Relaxed structures: InAl4As4Sb

In InAl4As4Sb, every In atom was replaced by B or Ga. Each began in the structure of InAl4As4Sb, and the atoms and the lattice relaxed within its symmetry.

BAl4As4Sb (Imm2), relaxed in PBEsol (VASP):
{"group": "Imm2", "cell": {"a": 3.932, "b": 3.938, "c": 28.549}, "sites": [["Al", "2b", 0, 0.5, 0.1943], ["Al", "2b", 0, 0.5, 0.4137], ["Al", "2b", 0, 0.5, 0.593], ["Al", "2b", 0, 0.5, 0.7958], ["As", "2a", 0, 0, 0.0417], ["As", "2a", 0, 0, 0.245], ["As", "2a", 0, 0, 0.4649], ["As", "2a", 0, 0, 0.6435], ["B", "2b", 0, 0.5, 0.0034], ["Sb", "2a", 0, 0, 0.8547]]}

BAl4As4Sb (Imm2), relaxed in LDA (Quantum ESPRESSO):
{"group": "Imm2", "cell": {"a": 3.899, "b": 3.905, "c": 28.297}, "sites": [["Al", "2b", 0, 0.5, 0.1944], ["Al", "2b", 0, 0.5, 0.4135], ["Al", "2b", 0, 0.5, 0.593], ["Al", "2b", 0, 0.5, 0.796], ["As", "2a", 0, 0, 0.0417], ["As", "2a", 0, 0, 0.2452], ["As", "2a", 0, 0, 0.4647], ["As", "2a", 0, 0, 0.6436], ["B", "2b", 0, 0.5, 0.0033], ["Sb", "2a", 0, 0, 0.8547]]}

GaAl4As4Sb (Imm2), relaxed in LDA (Quantum ESPRESSO):
{"group": "Imm2", "cell": {"a": 4.052, "b": 4.053, "c": 28.571}, "sites": [["Al", "2a", 0, 0, 0.1966], ["Al", "2a", 0, 0, 0.4065], ["Al", "2a", 0, 0, 0.5999], ["Al", "2a", 0, 0, 0.7937], ["As", "2b", 0, 0.5, 0.0516], ["As", "2b", 0, 0.5, 0.2451], ["As", "2b", 0, 0.5, 0.4549], ["As", "2b", 0, 0.5, 0.6482], ["Ga", "2a", 0, 0, 0.0033], ["Sb", "2b", 0, 0.5, 0.8501]]}

GaAl4As4Sb (Imm2), held on the lattice of InAl4As4Sb, relaxed in LDA (Quantum ESPRESSO):
{"group": "Imm2", "cell": {"a": 4.109, "b": 4.109, "c": 28.976}, "sites": [["Al", "2a", 0, 0, 0.2062], ["Al", "2a", 0, 0, 0.4001], ["Al", "2a", 0, 0, 0.5936], ["Al", "2a", 0, 0, 0.8033], ["As", "2b", 0, 0.5, 0.0452], ["As", "2b", 0, 0.5, 0.2548], ["As", "2b", 0, 0.5, 0.4484], ["As", "2b", 0, 0.5, 0.8517], ["Ga", "2a", 0, 0, 0.9967], ["Sb", "2b", 0, 0.5, 0.6499]]}
